Relaxed structures: La3Au2Cu4

One point defect at a time was put into La3Au2Cu4: Au vacancy; La-on-Au antisite. The perfect cell has 27 atoms. Its lattice was held, and the atoms relaxed.

La3Au2Cu4 (C2/m), relaxed in r2SCAN:
{"group": "C2/m", "cell": {"a": 11.002, "b": 4.381, "c": 8.655, "beta": 108.63}, "sites": [["Au", "4i", 0.1149, 0.5, 0.2766], ["Cu", "4i", 0.0533, 0, 0.3973], ["Cu", "4i", 0.2278, 0.5, 0.0497], ["La", "2a", 0, 0, 0], ["La", "4i", 0.1641, 0.5, 0.6696]]}

La3Au2Cu4 (C2/m), relaxed in PBEsol:
{"group": "C2/m", "cell": {"a": 10.794, "b": 4.361, "c": 8.563, "beta": 109.64}, "sites": [["Au", "4i", 0.1159, 0.5, 0.2773], ["Cu", "4i", 0.0549, 0, 0.398], ["Cu", "4i", 0.2274, 0.5, 0.0497], ["La", "2a", 0, 0, 0], ["La", "4i", 0.1633, 0.5, 0.6696]]}

A neutral Au vacancy in La3Au2Cu4 (C2/m), 27-atom cell, relaxed in r2SCAN:
26
Lattice="2.7959 0 -8.1908 5.501 -6.5716 0.0212 -5.501 -6.5716 -0.0212" pbc="T T T"
Cu -0.325 -8.762 -7.81
Cu 5.173 -6.572 -7.765
Cu -0.325 -4.381 -7.81
Au 3.279 -10.945 -5.932
Au 3.28 -6.572 -5.927
Au 3.279 -2.198 -5.932
La 0.058 -10.941 -5.486
La 0.069 -6.572 -5.486
La 0.058 -2.203 -5.486
Cu -3.251 -6.572 -4.972
Cu 2.258 -8.748 -4.921
Cu 2.258 -4.395 -4.921
Cu 0.525 -8.708 -3.217
Cu 6.021 -6.572 -3.22
Cu 0.525 -4.435 -3.217
La 2.737 -10.964 -2.698
La 2.743 -6.572 -2.701
La 2.737 -2.179 -2.698
Au -0.482 -10.92 -2.272
Au -0.482 -2.224 -2.272
Cu 3.131 -8.761 -0.408
Cu -2.353 -6.572 -0.411
Cu 3.131 -4.382 -0.408
La -0.001 -8.75 -0.011
La 5.5 -6.572 0.008
La -0.001 -4.393 -0.011

A neutral Au vacancy in La3Au2Cu4 (C2/m), 27-atom cell, relaxed in PBEsol:
26
Lattice="2.8257 0 -8.0831 5.397 -6.5413 -0.0347 -5.397 -6.5413 0.0347" pbc="T T T"
Cu -0.245 -8.715 -7.68
Cu 5.167 -6.541 -7.668
Cu -0.245 -4.368 -7.68
Au 3.277 -10.895 -5.869
Au 3.277 -2.188 -5.869
Au 3.286 -6.541 -5.847
La 0.114 -10.881 -5.392
La 0.126 -6.541 -5.408
La 0.114 -2.202 -5.392
Cu -3.147 -6.541 -4.875
Cu 2.276 -8.71 -4.849
Cu 2.276 -4.372 -4.849
Cu 0.526 -8.642 -3.161
Cu 5.916 -6.541 -3.24
Cu 0.526 -4.44 -3.161
La 2.704 -10.919 -2.687
La 2.716 -6.541 -2.672
La 2.704 -2.164 -2.687
Au -0.454 -10.864 -2.237
Au -0.454 -2.219 -2.237
Cu 3.087 -8.724 -0.427
Cu -2.277 -6.541 -0.405
Cu 3.087 -4.359 -0.427
La 5.403 -6.541 -0.056
La 0.005 -8.707 -0.007
La 0.005 -4.376 -0.007

A neutral La-on-Au antisite in La3Au2Cu4 (C2/m), 27-atom cell, relaxed in r2SCAN:
27
Lattice="2.7959 0 -8.1908 5.501 -6.5716 0.0212 -5.501 -6.5716 -0.0212" pbc="T T T"
Cu 4.878 -6.572 -8.068
La 2.781 -9.046 -7.991
La 8.176 -6.572 -8.026
La 2.781 -4.097 -7.991
Cu -0.305 -8.779 -7.818
Cu -0.305 -4.364 -7.818
Au 3.297 -6.572 -6.034
La 0.206 -6.572 -5.752
Au 3.472 -10.977 -5.72
Au 3.472 -2.167 -5.72
La 5.642 -8.621 -5.498
La 5.642 -4.522 -5.498
Cu 2.273 -8.735 -4.951
Cu 2.273 -4.408 -4.951
Cu -2.971 -6.572 -4.658
Cu 0.276 -8.809 -3.572
Cu 0.276 -4.334 -3.572
Cu 6.272 -6.572 -2.946
La 3.01 -6.572 -2.847
La 2.603 -10.721 -2.664
La 2.603 -2.422 -2.664
Au -0.478 -10.93 -2.231
Au -0.478 -2.213 -2.231
La -0.338 -6.572 -2.074
Cu -2.719 -6.572 -0.66
Cu 3.051 -8.698 -0.422
Cu 3.051 -4.445 -0.422

A neutral La-on-Au antisite in La3Au2Cu4 (C2/m), 27-atom cell, relaxed in PBEsol:
27
Lattice="2.8257 0 -8.0831 5.397 -6.5413 -0.0347 -5.397 -6.5413 0.0347" pbc="T T T"
Cu 4.867 -6.541 -7.987
La 2.8 -9.006 -7.89
La 8.072 -6.541 -7.933
La 2.8 -4.077 -7.89
Cu -0.235 -8.738 -7.688
Cu -0.235 -4.345 -7.688
Au 3.298 -6.541 -5.979
La 0.276 -6.541 -5.703
Au 3.511 -10.909 -5.618
Au 3.511 -2.174 -5.618
La 5.621 -8.545 -5.467
La 5.621 -4.538 -5.467
Cu 2.273 -8.691 -4.904
Cu 2.273 -4.391 -4.904
Cu -2.777 -6.541 -4.481
Cu 0.231 -8.76 -3.568
Cu 0.231 -4.323 -3.568
Cu 6.256 -6.541 -2.874
La 2.971 -6.541 -2.843
La 2.565 -10.622 -2.641
La 2.565 -2.461 -2.641
Au -0.443 -10.894 -2.193
Au -0.443 -2.189 -2.193
La -0.294 -6.541 -2.01
Cu -2.735 -6.541 -0.708
Cu 2.998 -8.656 -0.448
Cu 2.998 -4.426 -0.448
